Relaxed structures: Y6ScAlN8

One point defect at a time was put into Y6ScAlN8: N vacancy (site 1 of 4); Sc-on-Y antisite (site 3 of 3). The perfect cell has 48 atoms. Its lattice was held, and the atoms relaxed.

Y6ScAlN8 (R-3m), relaxed in PBEsol:
{"group": "R-3m", "cell": {"a": 3.349, "c": 65.077}, "sites": [["Al", "3a", 0, 0, 0], ["N", "6c", 0, 0, 0.0601], ["N", "6c", 0, 0, 0.186], ["N", "6c", 0, 0, 0.3164], ["N", "6c", 0, 0, 0.4371], ["Sc", "3b", 0, 0, 0.5], ["Y", "6c", 0, 0, 0.1256], ["Y", "6c", 0, 0, 0.2514], ["Y", "6c", 0, 0, 0.3715]]}

A neutral N vacancy (site 1 of 4) in Y6ScAlN8 (R-3m), 48-atom cell, relaxed in r2SCAN:
47
Lattice="0 -5.8381 0 -5.056 -2.9191 0 1.6853 -0.973 -21.8659" pbc="T T T"
Al -1.685 -6.813 -21.86
Al 1.683 -6.81 -21.859
Al 0.002 -3.892 -21.86
N -3.37 -5.839 -20.763
N 0.002 -5.839 -20.764
N -1.685 -2.919 -20.763
Y -3.37 -7.784 -19.36
Y -1.684 -4.866 -19.362
Y 0 -1.946 -19.36
N -1.685 -6.812 -17.929
N -3.37 -3.892 -17.928
N 0.001 -3.892 -17.929
Y -3.37 -5.835 -16.51
Y 0.003 -5.84 -16.51
Y -1.688 -2.922 -16.51
N -3.368 -7.783 -15.058
N -1.685 -4.866 -15.059
N 0 -1.948 -15.058
Y -1.685 -6.81 -13.692
Y 0 -3.893 -13.692
Y -3.371 -3.892 -13.623
N -3.369 -5.846 -12.183
N -0.005 -5.835 -12.184
N -1.678 -2.916 -12.183
Sc -3.37 -7.646 -10.989
Sc -1.565 -4.935 -10.991
Sc -0.12 -2.016 -10.989
N -1.686 -6.813 -9.664
N 0.002 -3.891 -9.664
Y -3.371 -5.898 -8.178
Y -0.054 -5.807 -8.176
Y -1.634 -2.889 -8.178
N -3.372 -7.776 -6.82
N -1.681 -4.868 -6.817
N -0.008 -1.949 -6.82
Y -3.371 -3.892 -5.355
Y -1.686 -6.81 -5.329
Y -0.001 -3.892 -5.329
N -3.373 -5.838 -3.941
N 0 -5.838 -3.94
N -1.687 -2.917 -3.941
Y -3.371 -7.786 -2.492
Y -1.687 -4.864 -2.492
Y 0.001 -1.945 -2.492
N -1.687 -6.811 -1.105
N -3.371 -3.892 -1.105
N -0.001 -3.891 -1.105

A neutral N vacancy (site 1 of 4) in Y6ScAlN8 (R-3m), 48-atom cell, relaxed in PBEsol:
47
Lattice="0 -5.7998 0 -5.0228 -2.8999 0 1.6743 -0.9666 -21.6922" pbc="T T T"
Al -1.674 -6.768 -21.686
Al 1.673 -6.766 -21.686
Al 0.001 -3.866 -21.686
N -3.348 -5.8 -20.596
N 0.001 -5.801 -20.597
N -1.674 -2.9 -20.596
Y -3.349 -7.733 -19.206
Y -1.674 -4.834 -19.207
Y -0.001 -1.933 -19.206
N -1.674 -6.768 -17.786
N -3.348 -3.867 -17.785
N 0.001 -3.867 -17.786
Y -3.349 -5.796 -16.379
Y 0.003 -5.801 -16.379
Y -1.677 -2.902 -16.379
N -3.346 -7.732 -14.937
N -1.674 -4.833 -14.937
N 0 -1.935 -14.937
Y -1.674 -6.766 -13.583
Y -0.001 -3.867 -13.583
Y -3.349 -3.866 -13.517
N -3.347 -5.808 -12.08
N -0.006 -5.797 -12.081
N -1.667 -2.897 -12.08
Sc -3.348 -7.592 -10.905
Sc -1.551 -4.904 -10.907
Sc -0.123 -2.004 -10.905
N -1.675 -6.768 -9.587
N 0.002 -3.865 -9.587
Y -3.348 -5.863 -8.112
Y -0.056 -5.767 -8.11
Y -1.619 -2.869 -8.112
N -3.35 -7.722 -6.77
N -1.666 -4.838 -6.768
N -0.01 -1.938 -6.77
Y -1.674 -6.766 -5.287
Y -3.348 -3.867 -5.311
Y 0 -3.867 -5.287
N -3.351 -5.798 -3.912
N 0.001 -5.8 -3.911
N -1.676 -2.899 -3.912
Y -3.348 -7.735 -2.473
Y -1.675 -4.833 -2.473
Y 0.001 -1.933 -2.473
N -1.676 -6.766 -1.1
N -3.349 -3.866 -1.099
N -0.001 -3.866 -1.1

A neutral Sc-on-Y antisite (site 3 of 3) in Y6ScAlN8 (R-3m), 48-atom cell, relaxed in r2SCAN:
48
Lattice="0 -5.8381 0 -5.056 -2.9191 0 1.6853 -0.973 -21.8659" pbc="T T T"
Al -1.504 -6.916 -21.823
Al 0 -3.683 -21.823
Al 1.505 -1.077 -21.823
N 0 -5.997 -20.692
N -1.548 -2.84 -20.692
N 1.548 -2.84 -20.692
Y -3.371 -7.784 -19.416
Y -1.685 -4.865 -19.416
Sc 0 -1.946 -19.251
N -1.653 -6.83 -17.967
N -3.403 -3.911 -17.967
N 0 -3.855 -17.967
Y -3.369 -5.839 -16.538
Y 0 -5.837 -16.538
Y -1.687 -2.92 -16.538
N -3.371 -7.784 -15.094
N -1.685 -4.865 -15.094
N 0 -1.946 -15.093
Y -1.685 -6.811 -13.661
Y -3.371 -3.892 -13.661
Y 0 -3.892 -13.661
N -3.371 -5.838 -12.225
N 0 -5.838 -12.225
N -1.685 -2.919 -12.225
Sc -3.371 -7.784 -10.951
Sc -1.685 -4.865 -10.951
Sc 0 -1.946 -10.95
N -1.685 -6.811 -9.664
N -3.371 -3.892 -9.665
N 0 -3.892 -9.665
Y -3.37 -5.839 -8.241
Y -0.001 -5.838 -8.241
Y -1.685 -2.918 -8.241
N -3.371 -7.785 -6.796
N -1.685 -4.864 -6.796
N 0.001 -1.946 -6.796
Y -1.685 -6.811 -5.354
Y -3.371 -3.892 -5.369
Y 0 -3.892 -5.369
N -3.371 -5.838 -3.922
N 0 -5.838 -3.922
N -1.685 -2.919 -3.922
Y -3.4 -7.801 -2.485
Y -1.685 -4.832 -2.485
Y 0.029 -1.963 -2.485
N -1.686 -6.811 -1.084
N -3.37 -3.892 -1.072
N 0 -3.892 -1.072

A neutral Sc-on-Y antisite (site 3 of 3) in Y6ScAlN8 (R-3m), 48-atom cell, relaxed in PBEsol:
48
Lattice="0 -5.7998 0 -5.0228 -2.8999 0 1.6743 -0.9666 -21.6922" pbc="T T T"
Al -1.532 -6.848 -21.654
Al 0 -3.705 -21.654
Al 1.534 -1.048 -21.654
N 0 -5.935 -20.526
N -1.557 -2.832 -20.526
N 1.556 -2.832 -20.526
Y -3.349 -7.733 -19.255
Y -1.674 -4.833 -19.255
Sc 0 -1.933 -19.107
N -1.64 -6.786 -17.823
N -3.383 -3.886 -17.823
N 0 -3.827 -17.823
Y -3.348 -5.8 -16.404
Y 0 -5.799 -16.405
Y -1.675 -2.9 -16.405
N -3.349 -7.733 -14.974
N -1.674 -4.833 -14.974
N 0 -1.933 -14.972
Y -1.674 -6.767 -13.551
Y -3.349 -3.867 -13.551
Y 0 -3.866 -13.551
N -3.348 -5.8 -12.126
N 0 -5.799 -12.126
N -1.675 -2.9 -12.126
Sc -3.349 -7.733 -10.863
Sc -1.674 -4.833 -10.863
Sc 0 -1.933 -10.863
N -1.674 -6.767 -9.589
N -3.349 -3.867 -9.589
N 0 -3.866 -9.589
Y -3.348 -5.8 -8.177
Y 0 -5.8 -8.177
Y -1.674 -2.9 -8.177
N -3.349 -7.733 -6.742
N -1.674 -4.833 -6.742
N 0 -1.934 -6.741
Y -1.674 -6.767 -5.317
Y -3.348 -3.867 -5.327
Y 0 -3.867 -5.327
N -3.348 -5.8 -3.89
N -0.001 -5.8 -3.89
N -1.674 -2.899 -3.89
Y -3.37 -7.745 -2.467
Y -1.674 -4.809 -2.467
Y 0.021 -1.946 -2.467
N -1.674 -6.766 -1.088
N -3.348 -3.866 -1.058
N 0 -3.867 -1.058
